Relaxed structures: AlTaSe4

In AlTaSe4, every Se atom was replaced by O or Te. Each began in the structure of AlTaSe4, and the atoms and the lattice relaxed within its symmetry.

AlTaTe4 (P-6m2), unstable to distortion according to a learned potential, relaxed in PBE+D3(BJ) (VASP):
{"group": "P-6m2", "cell": {"a": 3.73, "c": 25.735}, "sites": [["Al", "1a", 0, 0, 0], ["Al", "1d", "1/3", "2/3", 0.5], ["Ta", "2g", 0, 0, 0.2455], ["Te", "2g", 0, 0, 0.4314], ["Te", "2h", "1/3", "2/3", 0.067], ["Te", "2i", "2/3", "1/3", 0.1762], ["Te", "2i", "2/3", "1/3", 0.3154]]}
